Relaxed structures: HfWTi2O8

In HfWTi2O8, one W atom in 4 was replaced by Nb or Mo. All runs used one cell of 48 atoms, in which the atoms and the lattice relaxed.

HfWTi2O8 (P-4m2), relaxed in r2SCAN:
{"group": "P-4m2", "cell": {"a": 3.905, "c": 9.345}, "sites": [["Hf", "1a", 0, 0, 0], ["O", "2e", 0, 0, 0.2313], ["O", "2f", 0.5, 0.5, 0.2828], ["O", "2g", 0, 0.5, 0.0555], ["O", "2g", 0, 0.5, 0.4913], ["Ti", "2g", 0, 0.5, 0.2643], ["W", "1c", 0.5, 0.5, 0.5]]}

HfWTi2O8 (P-4m2), relaxed in PBEsol:
{"group": "P-4m2", "cell": {"a": 3.899, "c": 9.273}, "sites": [["Hf", "1a", 0, 0, 0], ["O", "2e", 0, 0, 0.2328], ["O", "2f", 0.5, 0.5, 0.2815], ["O", "2g", 0, 0.5, 0.0554], ["O", "2g", 0, 0.5, 0.4928], ["Ti", "2g", 0, 0.5, 0.2653], ["W", "1c", 0.5, 0.5, 0.5]]}

HfWTi2O8 (P-4m2), relaxed in r2SCAN+SOC:
{"group": "P-4m2", "cell": {"a": 3.905, "c": 9.347}, "sites": [["Hf", "1a", 0, 0, 0], ["O", "2e", 0, 0, 0.2311], ["O", "2f", 0.5, 0.5, 0.2829], ["O", "2g", 0, 0.5, 0.0554], ["O", "2g", 0, 0.5, 0.4909], ["Ti", "2g", 0, 0.5, 0.2642], ["W", "1c", 0.5, 0.5, 0.5]]}

HfWTi2O8 (P-4m2), relaxed in HSE06:
{"group": "P-4m2", "cell": {"a": 3.886, "c": 9.362}, "sites": [["Hf", "1a", 0, 0, 0], ["O", "2e", 0, 0, 0.2313], ["O", "2f", 0.5, 0.5, 0.2825], ["O", "2g", 0, 0.5, 0.0579], ["O", "2g", 0, 0.5, 0.4918], ["Ti", "2g", 0, 0.5, 0.2653], ["W", "1c", 0.5, 0.5, 0.5]]}

Nb substituting for W in HfWTi2O8 (P-4m2), 1 in 4, relaxed in r2SCAN:
{"group": "I-4m2", "cell": {"a": 7.836, "c": 18.953}, "sites": [["Hf", "8g", 0.2455, 0.2455, 0], ["Nb", "2c", 0, 0.5, 0.25], ["O", "4e", 0, 0, 0.1473], ["O", "4e", 0, 0, 0.3535], ["O", "4f", 0, 0.5, 0.1466], ["O", "4f", 0, 0.5, 0.6374], ["O", "8i", 0, 0.2456, 0.2657], ["O", "8i", 0, 0.2469, 0.7558], ["O", "8i", 0, 0.249, 0.4739], ["O", "8i", 0, 0.2496, 0.9719], ["O", "16j", 0.2491, 0.2502, 0.3866], ["Ti", "8i", 0, 0.2458, 0.3739], ["Ti", "8i", 0, 0.2632, 0.865], ["W", "2d", 0, 0.5, 0.75], ["W", "4e", 0, 0, 0.2464]]}

Nb substituting for W in HfWTi2O8 (P-4m2), 1 in 4, relaxed in PBEsol:
{"group": "I-4m2", "cell": {"a": 7.817, "c": 18.837}, "sites": [["Hf", "8g", 0.2455, 0.2455, 0], ["Nb", "2c", 0, 0.5, 0.25], ["O", "4e", 0, 0, 0.1449], ["O", "4e", 0, 0, 0.3536], ["O", "4f", 0, 0.5, 0.1462], ["O", "4f", 0, 0.5, 0.6377], ["O", "8i", 0, 0.2457, 0.2644], ["O", "8i", 0, 0.2475, 0.7552], ["O", "8i", 0, 0.2478, 0.4739], ["O", "8i", 0, 0.2509, 0.9718], ["O", "16j", 0.249, 0.2504, 0.3861], ["Ti", "8i", 0, 0.2452, 0.3737], ["Ti", "8i", 0, 0.2614, 0.8644], ["W", "2d", 0, 0.5, 0.75], ["W", "4e", 0, 0, 0.2456]]}

Nb substituting for W in HfWTi2O8 (P-4m2), 1 in 4, relaxed in r2SCAN+SOC:
{"group": "I-4m2", "cell": {"a": 7.834, "c": 18.959}, "sites": [["Hf", "8g", 0.2455, 0.2455, 0], ["Nb", "2c", 0, 0.5, 0.25], ["O", "4e", 0, 0, 0.1471], ["O", "4e", 0, 0, 0.3536], ["O", "4f", 0, 0.5, 0.1465], ["O", "4f", 0, 0.5, 0.6375], ["O", "8i", 0, 0.2459, 0.2657], ["O", "8i", 0, 0.247, 0.7559], ["O", "8i", 0, 0.2489, 0.474], ["O", "8i", 0, 0.2496, 0.9719], ["O", "16j", 0.249, 0.2502, 0.3867], ["Ti", "8i", 0, 0.2459, 0.374], ["Ti", "8i", 0, 0.2626, 0.8651], ["W", "2d", 0, 0.5, 0.75], ["W", "4e", 0, 0, 0.2465]]}

Nb substituting for W in HfWTi2O8 (P-4m2), 1 in 4, relaxed in HSE06:
{"group": "I-4m2", "cell": {"a": 7.821, "c": 18.93}, "sites": [["Hf", "8g", 0.2448, 0.2448, 0], ["Nb", "2c", 0, 0.5, 0.25], ["O", "4e", 0, 0, 0.1497], ["O", "4e", 0, 0, 0.3536], ["O", "4f", 0, 0.5, 0.1467], ["O", "4f", 0, 0.5, 0.6364], ["O", "8i", 0, 0.2463, 0.7558], ["O", "8i", 0, 0.247, 0.2672], ["O", "8i", 0, 0.2479, 0.9705], ["O", "8i", 0, 0.2505, 0.4734], ["O", "16j", 0.2481, 0.2499, 0.3864], ["Ti", "8i", 0, 0.247, 0.3738], ["Ti", "8i", 0, 0.2657, 0.8635], ["W", "2d", 0, 0.5, 0.75], ["W", "4e", 0, 0, 0.2477]]}

Mo substituting for W in HfWTi2O8 (P-4m2), 1 in 4, relaxed in r2SCAN:
{"group": "I-4m2", "cell": {"a": 7.822, "c": 18.692}, "sites": [["Hf", "8g", 0.2471, 0.2471, 0.5], ["Mo", "2c", 0, 0.5, 0.25], ["O", "4e", 0, 0, 0.1413], ["O", "4e", 0, 0, 0.3527], ["O", "4f", 0, 0.5, 0.1352], ["O", "4f", 0, 0.5, 0.6425], ["O", "8i", 0, 0.2438, 0.2541], ["O", "8i", 0, 0.2469, 0.4716], ["O", "8i", 0, 0.251, 0.7566], ["O", "8i", 0, 0.2519, 0.9732], ["O", "16j", 0.2487, 0.2496, 0.8845], ["Ti", "8i", 0, 0.2501, 0.8706], ["Ti", "8i", 0, 0.2612, 0.3653], ["W", "2d", 0, 0.5, 0.75], ["W", "4e", 0, 0, 0.2494]]}

Mo substituting for W in HfWTi2O8 (P-4m2), 1 in 4, relaxed in PBEsol:
{"group": "I-4m2", "cell": {"a": 7.805, "c": 18.558}, "sites": [["Hf", "8g", 0.2475, 0.2475, 0.5], ["Mo", "2c", 0, 0.5, 0.25], ["O", "4e", 0, 0, 0.14], ["O", "4e", 0, 0, 0.3538], ["O", "4f", 0, 0.5, 0.1355], ["O", "4f", 0, 0.5, 0.6418], ["O", "8i", 0, 0.2452, 0.2531], ["O", "8i", 0, 0.2469, 0.4715], ["O", "8i", 0, 0.251, 0.7556], ["O", "8i", 0, 0.2521, 0.9733], ["O", "16j", 0.2489, 0.2497, 0.8838], ["Ti", "8i", 0, 0.2497, 0.8699], ["Ti", "8i", 0, 0.2603, 0.365], ["W", "2d", 0, 0.5, 0.75], ["W", "4e", 0, 0, 0.2493]]}

Mo substituting for W in HfWTi2O8 (P-4m2), 1 in 4, relaxed in r2SCAN+SOC:
{"group": "I-4m2", "cell": {"a": 7.834, "c": 18.895}, "sites": [["Hf", "8g", 0.2453, 0.2453, 0.5], ["Mo", "2c", 0, 0.5, 0.25], ["O", "4e", 0, 0, 0.1463], ["O", "4e", 0, 0, 0.3522], ["O", "4f", 0, 0.5, 0.1357], ["O", "4f", 0, 0.5, 0.6477], ["O", "8i", 0, 0.2443, 0.2564], ["O", "8i", 0, 0.2485, 0.4718], ["O", "8i", 0, 0.2494, 0.7634], ["O", "8i", 0, 0.2501, 0.9738], ["O", "16j", 0.2485, 0.2501, 0.8863], ["Ti", "8i", 0, 0.2464, 0.8736], ["Ti", "8i", 0, 0.2644, 0.3648], ["W", "2d", 0, 0.5, 0.75], ["W", "4e", 0, 0, 0.2527]]}

Mo substituting for W in HfWTi2O8 (P-4m2), 1 in 4, relaxed in HSE06:
{"group": "I-4m2", "cell": {"a": 7.792, "c": 18.695}, "sites": [["Hf", "8g", 0.2471, 0.2471, 0.5], ["Mo", "2c", 0, 0.5, 0.25], ["O", "4e", 0, 0, 0.1406], ["O", "4e", 0, 0, 0.3515], ["O", "4f", 0, 0.5, 0.1349], ["O", "4f", 0, 0.5, 0.642], ["O", "8i", 0, 0.2432, 0.254], ["O", "8i", 0, 0.2456, 0.4702], ["O", "8i", 0, 0.2512, 0.7564], ["O", "8i", 0, 0.2531, 0.9724], ["O", "16j", 0.2484, 0.2491, 0.8844], ["Ti", "8i", 0, 0.2508, 0.8701], ["Ti", "8i", 0, 0.262, 0.3647], ["W", "2d", 0, 0.5, 0.75], ["W", "4e", 0, 0, 0.2482]]}
